Computed properties of Co3PdPtNi3 (Fmmm)

Co3PdPtNi3 was built from Co3Pt2Ni3 (Pmmm; itself made from Ni3Fe by substitution) by replacing 50% of the Pt by Pd in an ordered pattern.

How was it computed?
We optimised the atoms and lattice with plane-wave r2SCAN in VASP, keeping the symmetry. For comparison we relaxed it with PBEsol (VASP) and the machine-learned potential PET-OMat-S.

Computing times, on virtual CPUs of a shared Intel Xeon server
Method | k-points | One run
r2SCAN (VASP) | 6×6×6 | not given
r2SCAN (GPAW) | 6×6×6 | 2.2 h on 8 CPUs
PBEsol (VASP) | 6×6×6 | not given
OFR2 (VASP) | 6×6×6 | not given
PET-OMat-S | n/a | under 1 s on 1 CPU
One run is the wall time to compute the 16-atom cell from scratch, at fixed geometry with those k-points, plus any analysis of its bands, orbitals and charges, which differs between methods.

r2SCAN tends to overstate a metal's moments. The spins were started parallel, and another order may lie lower. The k-mesh alone can make changes of about 3% in the density of states, so its trend here is hardly resolved.

Where are the atoms?
The crystal is orthorhombic (Fmmm). Its primitive cell in extended XYZ format, in Å:
16
Lattice="-3.7159 3.5517 0 3.7159 3.5517 0 0 -3.5517 -7.2632" pbc="T T T"
Co -1.858 1.776 -1.782
Co 1.858 1.776 -1.782
Co -1.858 3.552 0
Co 1.858 3.552 0
Co -1.858 1.776 -5.481
Co 1.858 1.776 -5.481
Ni 0 1.776 0
Ni 0 5.328 0
Ni -1.848 0 -3.632
Ni 1.848 0 -3.632
Ni 0 5.324 -3.632
Ni 0 1.779 -3.632
Pd 0 3.552 -1.829
Pd 0 3.552 -5.434
Pt 0 0 -1.815
Pt 0 0 -5.448

What does the calculation predict?
Formation energy (eV/atom): r2SCAN gives −0.046, PBEsol gives −0.003, PET-OMat-S gives −0.014
Spin moment per atom (μB): r2SCAN gives 1.12, PBEsol gives 1.03
Volume per atom (Å³): r2SCAN gives 11.98, PBEsol gives 11.63, PET-OMat-S gives 12.11
Bulk modulus (GPa): PET-OMat-S gives 177

It has no band gap in r2SCAN, and the states at the Fermi level are mainly Co d and Ni d.

What is known of its stability?
At 0 K, PET-OMat-S finds no imaginary vibration in a supercell of 64 atoms.